Relaxed structures from a DFT study of P on O's site in Dy2O3 (Ia-3)

They can include metastable forms and reference structures, such as a clean host or a free molecule. Learned potentials proposed many of the starting structures, and made any amorphous part.

A periodic cell (Dy64O95P, charge +4, atomic moments summing to 0.6 μB), relaxed in r2SCAN:
160
Lattice="-10.5989 -10.5989 0 -10.5989 0 -10.5989 0 -10.5989 -10.5989" pbc="T T T"
O -12.138 -11.971 -20.124
O -14.883 -14.419 -19.836
O -17.281 -16.941 -19.718
Dy -13.614 -15.899 -18.557
Dy -12.952 -10.589 -18.567
Dy -15.91 -13.27 -18.207
Dy -10.616 -7.924 -18.216
O -17.275 -14.854 -17.398
O -14.544 -11.661 -17.391
O -16.92 -19.709 -17.296
O -14.877 -17.379 -17.278
O -9.204 -9.524 -17.346
O -11.658 -12.107 -17.201
O -19.697 -17.254 -16.977
O -14.393 -14.513 -16.947
O -12.068 -9.269 -16.909
Dy -10.533 -10.637 -16.096
Dy -18.426 -18.765 -16.01
Dy -13.277 -18.215 -15.902
Dy -15.903 -15.882 -15.896
Dy -18.575 -13.586 -15.897
Dy -13.342 -12.943 -15.948
O -17.364 -17.239 -14.867
O -12.099 -14.471 -14.852
O -14.473 -9.229 -14.887
O -14.426 -19.827 -14.848
O -9.149 -11.958 -14.787
O -11.671 -17.377 -14.539
O -16.956 -14.39 -14.53
O -14.878 -12.118 -14.539
O -11.633 -6.814 -14.547
O -14.532 -16.932 -14.401
O -19.846 -14.865 -14.415
O -9.215 -14.933 -14.436
O -6.705 -9.508 -14.442
O -11.974 -11.504 -14.135
Dy -10.595 -13.51 -13.654
Dy -15.889 -18.519 -13.586
Dy -18.207 -15.874 -13.264
Dy -3.007 -10.607 -13.255
Dy -8.188 -10.523 -13.301
Dy -12.939 -5.292 -13.271
Dy -12.937 -15.93 -13.233
Dy -13.954 -10.607 -13.24
P -11.001 -10.595 -13.246
Dy -10.623 -18.56 -12.921
Dy -15.959 -13.285 -12.876
Dy -5.32 -13.273 -12.927
Dy -10.527 -7.742 -12.926
O -10.304 -11.648 -12.275
O -11.965 -9.774 -12.277
O -12.002 -20.155 -12.088
O -9.251 -16.945 -12.098
O -14.515 -14.837 -12.084
O -6.857 -11.691 -12.081
O -17.301 -11.641 -12.089
O -9.227 -6.273 -12.072
O -11.593 -14.419 -11.972
O -20.189 -12.104 -11.961
O -14.889 -9.09 -11.963
O -4.293 -9.111 -11.971
O -6.354 -6.778 -11.98
O -11.686 -3.833 -11.967
O -3.878 -11.974 -11.655
O -9.154 -9.198 -11.72
O -12.067 -6.763 -11.691
O -12.126 -17.276 -11.649
O -17.413 -14.523 -11.634
O -6.803 -14.549 -11.644
O -14.484 -11.981 -11.607
Dy -7.976 -18.221 -10.61
Dy -15.896 -15.888 -10.594
Dy -10.619 -15.942 -10.582
Dy -13.246 -13.566 -10.599
Dy -18.592 -12.91 -10.599
Dy -5.309 -10.574 -10.604
Dy -0.027 -10.597 -10.601
Dy -2.67 -8.291 -10.603
Dy -13.352 -8.242 -10.565
Dy -7.934 -7.575 -10.596
Dy -10.63 -5.278 -10.564
Dy -13.285 -2.981 -10.606
Dy -7.809 -12.993 -10.473
Dy -15.978 -10.615 -10.549
Dy -10.534 -10.468 -10.305
O -9.117 -14.528 -9.569
O -12.061 -11.904 -9.557
O -6.843 -9.238 -9.579
O -14.405 -6.672 -9.574
O -3.824 -6.673 -9.554
O -17.431 -9.227 -9.537
O -9.146 -3.928 -9.543
O -11.718 -9.025 -9.25
O -9.563 -17.404 -9.226
O -14.848 -14.381 -9.235
O -16.987 -12.102 -9.211
O -6.322 -12.121 -9.223
O -9.185 -11.685 -9.18
O -1.083 -9.101 -9.207
O -9.573 -6.814 -9.237
O -11.984 -14.83 -9.108
O -3.971 -9.572 -9.109
O -14.561 -9.538 -9.113
O -6.689 -6.339 -9.112
O -12.008 -4.254 -9.105
O -9.267 -1.041 -9.066
Dy -10.625 -13.272 -8.284
Dy -15.926 -7.936 -8.294
Dy -5.316 -7.934 -8.298
Dy -10.627 -2.666 -8.296
Dy -8.29 -15.894 -7.963
Dy -18.215 -10.615 -7.955
Dy -8.307 -5.302 -7.956
Dy -3.002 -5.299 -7.956
Dy -12.97 -10.599 -7.92
Dy -7.608 -10.584 -7.935
Dy -10.628 -7.926 -7.595
Dy -5.314 -2.666 -7.612
O -9.267 -9.577 -6.855
O -14.556 -11.652 -6.801
O -1.388 -6.364 -6.808
O -12.002 -6.34 -6.805
O -6.698 -4.255 -6.796
O -9.564 -14.399 -6.687
O -11.681 -12.102 -6.688
O -6.381 -9.109 -6.694
O -4.267 -6.811 -6.683
O -9.575 -3.796 -6.665
O -6.819 -11.978 -6.372
O -12.128 -9.227 -6.364
O -9.133 -6.681 -6.36
O -3.827 -3.939 -6.354
O -6.828 -1.37 -6.325
Dy -10.616 -5.346 -5.353
Dy -10.607 -15.886 -5.324
Dy -13.27 -12.927 -5.298
Dy -15.891 -10.61 -5.317
Dy -10.633 -10.614 -5.301
Dy -5.368 -10.592 -5.347
Dy -7.988 -8.301 -5.306
Dy -2.668 -7.62 -5.313
Dy -5.308 -5.308 -5.318
Dy -7.936 -3.009 -5.317
O -9.135 -11.978 -4.259
O -6.816 -6.692 -4.276
O -1.52 -3.95 -4.261
O -9.584 -9.105 -3.95
O -6.367 -3.827 -3.928
O -4.292 -1.501 -3.931
O -11.999 -11.661 -3.81
O -6.696 -9.57 -3.82
O -3.936 -6.36 -3.823
Dy -10.622 -13.259 -2.988
Dy -5.355 -7.924 -3.028
Dy -8.324 -10.607 -2.653
Dy -7.607 -5.348 -2.654
O -3.953 -4.259 -1.521
O -6.359 -6.811 -1.381
O -9.137 -9.231 -1.051
Dy -5.317 -5.313 -0.017

A periodic cell (Dy32O47P, charge +5), relaxed in r2SCAN:
80
Lattice="0 0 -10.5989 0 10.5989 0 10.5989 0 0" pbc="T T T"
Dy 7.896 2.271 -10.58
Dy 2.72 2.998 -10.593
Dy 10.59 5.348 -10.559
Dy 0.036 10.53 -10.58
O 3.814 1.365 -9.583
O 6.796 3.906 -9.582
O 1.528 6.69 -9.576
O 9.106 9.18 -9.604
O 6.338 6.785 -9.249
O 4.279 9.099 -9.239
O 6.667 1.004 -9.143
O 9.499 1.413 -9.074
O 1.119 3.837 -9.08
O 3.944 4.267 -9.139
O 9.235 6.345 -9.08
O 1.381 9.549 -9.076
Dy 5.316 2.644 -8.359
Dy 0.013 7.935 -8.34
Dy 2.413 5.433 -8.1
Dy 8.193 10.42 -8.127
Dy 7.586 5.298 -7.989
Dy 3.032 10.569 -7.985
Dy 10.594 2.642 -7.717
Dy 5.305 7.931 -7.628
O 9.188 4.187 -6.804
O 3.931 6.339 -6.785
O 6.678 9.532 -6.791
O 1.436 1.087 -6.722
O 4.382 1.445 -6.723
O 6.254 3.827 -6.702
O 1.066 6.75 -6.721
O 9.536 9.116 -6.731
O 6.826 6.669 -6.356
O 3.794 9.208 -6.354
O 9.666 1.749 -5.602
O 0.982 3.54 -5.641
Dy 2.961 2.268 -5.394
Dy 10.453 5.564 -5.394
Dy 0.128 10.288 -5.42
Dy 7.707 3.036 -5.34
Dy 5.311 5.371 -5.293
Dy 2.693 7.591 -5.289
Dy 7.906 8.287 -5.284
Dy 5.315 10.507 -5.302
P 0.095 2.59 -4.717
O 6.776 1.354 -4.316
O 3.829 3.942 -4.317
O 9.037 6.652 -4.195
O 1.567 9.257 -4.202
O 9.728 3.625 -3.959
O 1.303 6.343 -3.856
O 4.234 6.796 -3.919
O 6.374 9.093 -3.918
O 9.306 9.557 -3.859
O 3.826 1.069 -3.839
O 6.743 4.226 -3.814
Dy 5.301 2.646 -2.97
Dy 0.006 7.942 -2.922
Dy 2.959 5.3 -2.66
Dy 7.65 10.589 -2.66
Dy 8.256 5.331 -2.563
Dy 2.406 10.502 -2.548
Dy 5.324 7.924 -2.319
Dy 10.584 2.667 -1.964
O 6.688 6.324 -1.519
O 3.954 9.525 -1.513
O 9.24 1.022 -1.404
O 6.363 1.486 -1.41
O 4.245 3.798 -1.41
O 1.374 4.266 -1.396
O 9.562 6.769 -1.349
O 1.076 9.087 -1.338
O 1.511 1.357 -1.086
O 3.808 6.654 -1.065
O 6.819 9.222 -1.066
O 9.112 3.922 -0.993
Dy 5.308 5.293 -0.034
Dy 7.922 7.587 -0.019
Dy 2.708 8.27 0
Dy 5.312 10.581 -0.032

A periodic cell (Dy32O47P, charge +5), relaxed in HSE06:
80
Lattice="0 0 -10.5989 0 10.5989 0 10.5989 0 0" pbc="T T T"
Dy 7.88 2.372 -10.57
Dy 5.292 0.028 -10.546
Dy 0.013 5.301 -10.528
Dy 2.812 8.209 -10.455
Dy 0.1 0.161 -10.335
O 3.78 1.379 -9.566
O 6.848 3.946 -9.576
O 1.505 6.686 -9.558
O 9.171 9.323 -9.553
O 9.516 1.59 -9.245
O 1.081 3.78 -9.231
O 6.387 6.827 -9.244
O 4.29 9.1 -9.199
O 6.668 1.068 -9.118
O 3.964 4.284 -9.123
O 9.242 6.386 -9.104
O 1.43 9.56 -9.149
Dy 5.332 2.708 -8.317
Dy 0.01 7.93 -8.305
Dy 8.244 0.024 -7.95
Dy 2.355 5.322 -7.964
Dy 7.639 5.318 -7.961
Dy 3.038 0.015 -7.949
Dy 0.012 2.706 -7.595
Dy 5.331 7.929 -7.615
O 9.236 4.247 -6.812
O 3.964 6.352 -6.797
O 6.671 9.563 -6.793
O 1.438 1.086 -6.709
O 4.325 1.52 -6.732
O 6.371 3.815 -6.682
O 1.075 6.84 -6.685
O 9.54 9.065 -6.643
O 1.516 3.956 -6.368
O 6.846 6.693 -6.352
O 3.796 9.247 -6.357
O 9.17 1.321 -6.326
Dy 2.869 2.457 -5.5
Dy 0.082 10.478 -5.543
Dy 0.016 5.317 -5.388
Dy 5.291 10.594 -5.36
Dy 7.964 2.969 -5.318
Dy 5.358 5.33 -5.309
Dy 2.703 7.606 -5.317
Dy 7.881 8.255 -5.342
O 6.714 1.385 -4.279
O 3.858 3.974 -4.285
O 9.127 6.731 -4.243
O 1.491 9.257 -4.196
O 9.667 3.773 -3.98
O 3.783 1.148 -3.884
O 4.293 6.815 -3.931
O 6.339 9.112 -3.939
O 6.733 4.254 -3.812
O 1.421 6.282 -3.847
O 9.303 9.749 -3.584
Dy 5.301 2.727 -3.018
Dy 0.051 7.705 -3.038
Dy 7.316 0.014 -2.652
P 10.266 0.064 -2.704
Dy 3.061 5.323 -2.659
Dy 8.292 5.303 -2.655
Dy 2.489 10.596 -2.651
Dy 0.067 2.905 -2.275
Dy 5.313 7.9 -2.296
O 9.309 0.876 -1.732
O 0.366 9.616 -1.732
O 1.413 4.355 -1.482
O 6.737 6.366 -1.509
O 6.329 1.515 -1.373
O 4.295 3.833 -1.388
O 9.637 6.781 -1.362
O 3.823 9.498 -1.449
O 1.503 1.425 -1.193
O 9.154 3.86 -1.085
O 3.847 6.678 -1.027
O 6.723 9.241 -1.029
Dy 2.709 3.033 -0.01
Dy 5.353 5.321 -0.006
Dy 7.987 7.665 -0.006

A periodic cell (Dy32O47P, charge +4, net moment 1 μB), relaxed in HSE06:
80
Lattice="0 0 -10.5989 0 10.5989 0 10.5989 0 0" pbc="T T T"
Dy 5.275 0.035 -10.56
Dy 7.889 2.374 -10.577
Dy 0.003 5.283 -10.548
Dy 2.785 8.231 -10.488
Dy 0.108 0.171 -10.303
O 3.776 1.384 -9.563
O 6.841 3.946 -9.581
O 1.494 6.69 -9.571
O 9.162 9.321 -9.531
O 6.389 6.829 -9.251
O 9.506 1.601 -9.232
O 1.082 3.788 -9.238
O 4.283 9.09 -9.222
O 6.659 1.065 -9.114
O 3.964 4.287 -9.129
O 9.241 6.389 -9.113
O 1.432 9.543 -9.141
Dy 5.316 2.699 -8.304
Dy 0.008 7.936 -8.29
Dy 2.355 5.329 -7.975
Dy 7.638 5.322 -7.97
Dy 3.045 0.016 -7.942
Dy 8.253 0.034 -7.936
Dy 0.017 2.715 -7.602
Dy 5.335 7.938 -7.623
O 1.418 1.072 -6.802
O 9.245 4.267 -6.821
O 3.963 6.364 -6.808
O 6.691 9.552 -6.803
O 4.302 1.51 -6.717
O 6.372 3.824 -6.694
O 1.076 6.833 -6.682
O 9.577 9.11 -6.608
O 1.535 3.959 -6.389
O 6.851 6.697 -6.358
O 3.813 9.245 -6.355
O 9.163 1.353 -6.327
Dy 0.104 10.576 -5.484
Dy 5.307 0.016 -5.366
Dy 2.791 2.439 -5.417
Dy 0.033 5.295 -5.378
Dy 7.967 2.994 -5.324
Dy 5.349 5.33 -5.32
Dy 2.7 7.616 -5.32
Dy 7.904 8.259 -5.344
O 6.769 1.39 -4.286
O 3.871 3.961 -4.293
O 9.141 6.728 -4.253
O 1.488 9.253 -4.19
O 9.604 3.817 -3.971
O 3.933 1.098 -3.861
O 1.433 6.274 -3.851
O 4.285 6.809 -3.937
O 6.353 9.102 -3.946
O 6.721 4.273 -3.824
O 9.29 9.7 -3.529
Dy 5.322 2.723 -3.024
Dy 0.06 7.694 -3.041
Dy 7.313 0.009 -2.653
Dy 2.452 0.086 -2.707
Dy 3.059 5.296 -2.671
Dy 8.297 5.292 -2.657
P 10.257 0.003 -2.634
Dy 0.119 2.857 -2.359
Dy 5.29 7.914 -2.304
O 9.293 0.831 -1.679
O 0.347 9.55 -1.658
O 1.409 4.339 -1.489
O 6.723 6.377 -1.514
O 3.789 9.527 -1.476
O 6.337 1.518 -1.371
O 4.301 3.825 -1.39
O 9.627 6.77 -1.37
O 1.483 1.412 -1.129
O 9.164 3.84 -1.108
O 3.831 6.677 -1.038
O 6.705 9.24 -1.027
Dy 2.703 3.033 -0.015
Dy 5.348 5.325 -0.013
Dy 7.987 7.67 -0.014

A periodic cell (Dy32O47P, charge +3), relaxed in HSE06:
80
Lattice="0 0 -10.5989 0 10.5989 0 10.5989 0 0" pbc="T T T"
Dy 5.31 0.019 -10.553
Dy 7.946 2.35 -10.595
Dy 0.028 5.347 -10.552
Dy 7.952 7.617 -10.591
Dy 0.116 10.5 -10.584
Dy 2.783 8.189 -10.493
O 3.8 1.394 -9.576
O 6.866 3.931 -9.573
O 9.149 9.24 -9.598
O 1.526 6.66 -9.503
O 9.605 1.48 -9.343
O 1.071 3.808 -9.24
O 6.343 6.802 -9.224
O 4.313 9.168 -9.176
O 6.705 1.089 -9.125
O 3.954 4.264 -9.116
O 9.238 6.359 -9.093
O 1.385 9.584 -9.05
Dy 5.341 2.695 -8.319
Dy 0.019 7.925 -8.304
Dy 3.015 0.029 -7.974
Dy 8.279 0.007 -8.019
Dy 2.349 5.303 -7.935
Dy 7.625 5.318 -7.949
Dy 10.594 2.695 -7.649
Dy 5.312 7.958 -7.609
O 9.232 4.259 -6.804
O 3.949 6.367 -6.785
O 6.663 9.592 -6.808
O 1.417 1.127 -6.726
O 4.292 1.553 -6.713
O 6.36 3.824 -6.675
O 1.071 6.841 -6.67
O 9.521 9.063 -6.687
O 9.127 1.348 -6.403
O 3.771 9.261 -6.357
O 1.479 3.958 -6.341
O 6.837 6.707 -6.339
Dy 0.045 10.514 -5.583
Dy 5.256 0.006 -5.353
Dy 2.808 2.422 -5.445
Dy 7.958 2.981 -5.316
Dy 5.341 5.341 -5.3
Dy 10.591 5.376 -5.345
Dy 2.669 7.633 -5.306
Dy 7.901 8.29 -5.331
O 6.679 1.407 -4.297
O 3.821 3.989 -4.281
O 1.45 9.299 -4.258
O 9.126 6.787 -4.216
O 9.628 3.832 -3.969
O 6.318 9.118 -3.955
O 4.275 6.837 -3.933
O 3.744 1.117 -3.85
O 6.707 4.263 -3.807
O 1.383 6.372 -3.798
O 9.213 9.829 -3.742
Dy 5.257 2.715 -3.016
Dy 0.096 7.903 -2.893
P 10.221 0.18 -2.821
Dy 7.295 0.034 -2.668
Dy 3.032 5.361 -2.654
Dy 8.3 5.351 -2.67
Dy 2.402 10.467 -2.555
Dy 0.036 2.918 -2.291
Dy 5.328 7.912 -2.296
O 9.216 1.038 -1.821
O 1.41 4.358 -1.485
O 6.712 6.343 -1.5
O 4.016 9.554 -1.481
O 6.333 1.546 -1.374
O 4.254 3.827 -1.388
O 9.564 6.8 -1.352
O 1.466 1.408 -1.194
O 1.281 8.862 -1.239
O 9.156 3.915 -1.073
O 3.878 6.662 -1.037
O 6.797 9.241 -1.031
Dy 2.673 3.011 -0.013
Dy 5.341 5.288 -0.01

A periodic cell (Dy32O47P, charge +2, net moment 1 μB), relaxed in HSE06:
80
Lattice="0 0 -10.5989 0 10.5989 0 10.5989 0 0" pbc="T T T"
Dy 7.925 2.278 -10.568
Dy 2.691 3.001 -10.572
Dy 2.667 8.266 -10.591
Dy 0.008 10.552 -10.57
Dy 0.009 5.33 -10.541
O 3.797 1.362 -9.555
O 6.808 3.918 -9.556
O 1.5 6.685 -9.558
O 9.128 9.193 -9.591
O 9.578 1.481 -9.233
O 1.045 3.78 -9.216
O 6.351 6.785 -9.242
O 4.254 9.098 -9.234
O 6.653 1.025 -9.132
O 3.952 4.257 -9.119
O 9.229 6.341 -9.078
O 1.378 9.56 -9.076
Dy 5.318 2.647 -8.335
Dy 0.007 7.939 -8.32
Dy 2.372 5.332 -7.989
Dy 7.614 5.291 -7.959
Dy 8.218 10.53 -8.02
Dy 3.001 10.581 -7.95
Dy 0.001 2.624 -7.566
Dy 5.299 7.933 -7.628
O 9.224 4.237 -6.751
O 3.946 6.353 -6.772
O 6.649 9.517 -6.784
O 1.414 1.04 -6.664
O 4.335 1.483 -6.708
O 6.316 3.786 -6.681
O 1.071 6.851 -6.679
O 9.505 9.012 -6.7
O 8.954 1.247 -6.463
O 1.61 4.012 -6.414
O 6.809 6.65 -6.363
O 3.803 9.228 -6.352
Dy 2.86 2.413 -5.444
Dy 7.854 2.908 -5.401
Dy 0.053 5.416 -5.41
Dy 10.499 10.432 -5.445
Dy 5.337 5.331 -5.282
Dy 2.683 7.636 -5.289
Dy 7.907 8.24 -5.288
Dy 5.299 10.553 -5.293
P 0.13 2.522 -4.584
O 6.761 1.343 -4.252
O 3.868 3.958 -4.254
O 9.111 6.602 -4.255
O 1.481 9.314 -4.257
O 9.704 3.615 -3.871
O 4.262 6.805 -3.921
O 6.341 9.085 -3.919
O 3.816 1.098 -3.848
O 6.762 4.202 -3.826
O 1.371 6.358 -3.823
O 9.226 9.523 -3.829
Dy 5.31 2.647 -2.986
Dy 0.002 7.941 -2.977
Dy 2.99 5.299 -2.649
Dy 8.28 5.311 -2.613
Dy 2.378 10.526 -2.602
Dy 7.619 10.586 -2.648
Dy 5.315 7.928 -2.305
Dy 10.596 2.674 -1.939
O 6.694 6.322 -1.529
O 3.933 9.54 -1.523
O 9.223 1.01 -1.447
O 6.342 1.483 -1.38
O 4.264 3.8 -1.38
O 1.393 4.298 -1.423
O 9.559 6.791 -1.368
O 1.071 9.076 -1.366
O 1.54 1.347 -1.09
O 9.073 3.951 -0.994
O 3.817 6.664 -1.043
O 6.797 9.216 -1.044
Dy 5.318 5.29 -0.016
Dy 7.949 7.599 -0.005
Dy 5.295 10.59 -0.012

A periodic cell (Dy32O47P, charge +1), relaxed in HSE06:
80
Lattice="0 0 -10.5989 0 10.5989 0 10.5989 0 0" pbc="T T T"
Dy 7.921 2.273 -10.556
Dy 2.693 3.001 -10.571
Dy 2.661 8.275 -10.596
Dy 0.006 10.541 -10.563
Dy 0.006 5.335 -10.543
O 1.484 6.705 -9.571
O 9.133 9.18 -9.588
O 3.795 1.361 -9.544
O 6.813 3.914 -9.532
O 9.587 1.48 -9.245
O 1.041 3.781 -9.247
O 6.36 6.777 -9.236
O 4.255 9.094 -9.235
O 6.641 1.02 -9.129
O 3.971 4.253 -9.128
O 9.23 6.344 -9.072
O 1.38 9.548 -9.068
Dy 5.322 2.645 -8.302
Dy 0.006 7.93 -8.28
Dy 2.395 5.36 -8.021
Dy 8.214 10.521 -8.02
Dy 7.635 5.278 -7.935
Dy 2.997 10.584 -7.934
Dy 0.018 2.623 -7.574
Dy 5.307 7.933 -7.625
O 3.957 6.359 -6.775
O 6.647 9.515 -6.779
O 1.4 1.021 -6.682
O 4.314 1.481 -6.695
O 6.358 3.77 -6.656
O 9.26 4.237 -6.747
O 1.073 6.811 -6.657
O 9.49 9.032 -6.691
O 8.937 1.268 -6.524
O 1.688 4.004 -6.537
O 6.811 6.646 -6.361
O 3.807 9.222 -6.347
Dy 2.794 2.45 -5.432
Dy 10.465 10.496 -5.409
Dy 7.942 2.895 -5.347
Dy 0.135 5.271 -5.343
Dy 5.347 5.314 -5.282
Dy 2.675 7.629 -5.291
Dy 7.924 8.227 -5.283
Dy 5.294 10.567 -5.291
P 0.156 2.493 -4.48
O 3.866 3.962 -4.255
O 9.145 6.586 -4.277
O 1.471 9.321 -4.267
O 6.775 1.339 -4.246
O 4.27 6.801 -3.919
O 6.34 9.082 -3.917
O 3.821 1.095 -3.842
O 9.648 3.67 -3.814
O 6.743 4.211 -3.811
O 1.402 6.359 -3.804
O 9.21 9.499 -3.814
Dy 5.31 2.643 -2.997
Dy 0.005 7.931 -2.998
Dy 2.999 5.291 -2.638
Dy 8.301 5.298 -2.633
Dy 2.36 10.543 -2.614
Dy 7.623 10.583 -2.642
Dy 5.316 7.928 -2.304
Dy 10.577 2.673 -1.917
O 6.7 6.324 -1.532
O 3.924 9.546 -1.531
O 9.205 0.995 -1.416
O 6.335 1.484 -1.378
O 4.275 3.793 -1.38
O 1.398 4.309 -1.413
O 9.56 6.795 -1.377
O 1.069 9.076 -1.375
O 1.537 1.344 -1.073
O 9.053 3.962 -0.962
O 3.825 6.661 -1.028
O 6.792 9.216 -1.032
Dy 5.342 5.28 -0.017
Dy 7.956 7.592 -0.007
Dy 5.284 10.595 -0.013

A periodic cell (Dy32O47P, net moment 1 μB), relaxed in HSE06:
80
Lattice="0 0 -10.5989 0 10.5989 0 10.5989 0 0" pbc="T T T"
Dy 7.904 2.286 -10.555
Dy 2.669 3.008 -10.565
Dy 7.939 7.608 -10.594
Dy 0.005 10.571 -10.564
Dy 10.59 5.359 -10.54
O 3.809 1.366 -9.569
O 1.489 6.708 -9.574
O 9.126 9.198 -9.582
O 6.793 3.921 -9.52
O 4.276 9.06 -9.278
O 9.56 1.495 -9.234
O 1.022 3.803 -9.236
O 6.363 6.761 -9.221
O 6.637 1.018 -9.134
O 3.953 4.252 -9.107
O 9.223 6.358 -9.06
O 1.39 9.523 -9.107
Dy 5.328 2.646 -8.297
Dy 0.012 7.927 -8.276
Dy 2.357 5.357 -8.001
Dy 8.225 10.544 -8.005
Dy 3.032 10.555 -7.98
Dy 7.647 5.261 -7.915
Dy 0.031 2.607 -7.571
Dy 5.308 7.918 -7.627
O 1.422 0.974 -6.876
O 3.954 6.34 -6.783
O 6.651 9.509 -6.794
O 4.349 1.428 -6.726
O 9.276 4.221 -6.726
O 9.486 9.032 -6.718
O 6.384 3.753 -6.637
O 1.053 6.787 -6.641
O 8.986 1.276 -6.481
O 1.661 3.981 -6.51
O 6.812 6.641 -6.359
O 3.814 9.198 -6.356
Dy 2.811 2.408 -5.474
Dy 10.555 10.479 -5.455
Dy 8.02 2.91 -5.261
Dy 5.352 5.293 -5.286
Dy 2.667 7.603 -5.296
Dy 7.946 8.232 -5.293
Dy 5.306 10.552 -5.292
Dy 0.118 5.172 -5.239
P 0.451 2.215 -4.33
O 3.858 3.938 -4.282
O 9.15 6.624 -4.273
O 1.499 9.286 -4.278
O 6.785 1.338 -4.242
O 3.866 1.074 -3.862
O 4.272 6.784 -3.924
O 6.358 9.072 -3.922
O 9.51 3.823 -3.755
O 6.691 4.231 -3.786
O 1.407 6.356 -3.784
O 9.233 9.516 -3.847
Dy 5.304 2.635 -3
Dy 0.008 7.943 -3.009
Dy 2.295 0.033 -2.661
Dy 7.65 10.59 -2.658
Dy 2.997 5.266 -2.648
Dy 8.272 5.336 -2.633
Dy 5.289 7.947 -2.314
Dy 10.52 2.742 -1.923
O 3.89 9.584 -1.563
O 6.654 6.363 -1.501
O 9.184 1.017 -1.397
O 6.336 1.486 -1.385
O 4.265 3.786 -1.373
O 1.389 4.342 -1.389
O 9.549 6.835 -1.367
O 1.051 9.123 -1.399
O 6.791 9.227 -1.051
O 1.498 1.386 -1.043
O 3.804 6.66 -1.047
O 9.001 4.017 -0.918
Dy 5.279 -0.001 -0.044
Dy 5.321 5.292 -0.006
Dy 2.645 8.288 -0.036

A periodic cell (Dy32O47P, charge -1), relaxed in HSE06:
80
Lattice="0 0 -10.5989 0 10.5989 0 10.5989 0 0" pbc="T T T"
Dy 7.903 2.299 -10.561
Dy 2.639 3.009 -10.566
Dy 5.296 5.298 -10.594
Dy 10.573 5.366 -10.551
Dy 7.925 7.622 -10.58
Dy 0.006 10.596 -10.575
O 3.814 1.37 -9.583
O 1.489 6.703 -9.578
O 9.115 9.216 -9.576
O 6.78 3.927 -9.515
O 4.285 9.045 -9.291
O 9.545 1.511 -9.229
O 1.003 3.819 -9.231
O 6.357 6.754 -9.209
O 6.645 1.022 -9.135
O 3.934 4.248 -9.091
O 9.214 6.361 -9.056
O 1.393 9.512 -9.126
Dy 5.327 2.643 -8.301
Dy 0.011 7.928 -8.283
Dy 2.322 5.346 -7.984
Dy 3.05 10.544 -8.001
Dy 8.244 10.568 -7.989
Dy 7.646 5.256 -7.904
Dy 0.029 2.611 -7.576
Dy 5.307 7.914 -7.622
O 1.423 0.975 -6.983
O 4.387 1.378 -6.755
O 3.949 6.326 -6.797
O 6.661 9.505 -6.813
O 9.273 4.221 -6.712
O 9.484 9.029 -6.743
O 6.383 3.747 -6.633
O 1.04 6.779 -6.641
O 1.626 3.963 -6.481
O 9.03 1.297 -6.443
O 6.812 6.639 -6.354
O 3.812 9.182 -6.357
Dy 2.853 2.392 -5.508
Dy 0.021 10.474 -5.478
Dy 5.343 5.285 -5.29
Dy 2.659 7.577 -5.298
Dy 7.968 8.242 -5.309
Dy 5.322 10.541 -5.292
Dy 8.037 2.932 -5.22
Dy 0.099 5.118 -5.173
O 3.861 3.931 -4.288
O 9.153 6.659 -4.273
O 1.515 9.227 -4.283
O 6.809 1.336 -4.239
P 0.742 1.965 -4.182
O 3.949 1.038 -3.859
O 4.269 6.775 -3.925
O 6.374 9.057 -3.925
O 9.243 9.522 -3.864
O 6.648 4.254 -3.771
O 1.404 6.338 -3.772
O 9.398 3.928 -3.74
Dy 5.306 2.628 -3.002
Dy 0.013 7.954 -3.016
Dy 2.265 0.081 -2.706
Dy 2.993 5.245 -2.654
Dy 7.669 10.588 -2.665
Dy 8.238 5.383 -2.634
Dy 5.271 7.96 -2.318
Dy 10.477 2.787 -1.996
O 3.9 9.584 -1.551
O 6.614 6.391 -1.467
O 9.174 1.042 -1.401
O 6.341 1.491 -1.385
O 4.255 3.775 -1.365
O 1.371 4.355 -1.39
O 9.536 6.865 -1.357
O 1.036 9.147 -1.409
O 3.783 6.654 -1.054
O 6.796 9.235 -1.057
O 1.467 1.41 -1.006
O 8.961 4.055 -0.91
Dy 5.281 0.003 -0.057
Dy 2.632 8.301 -0.061
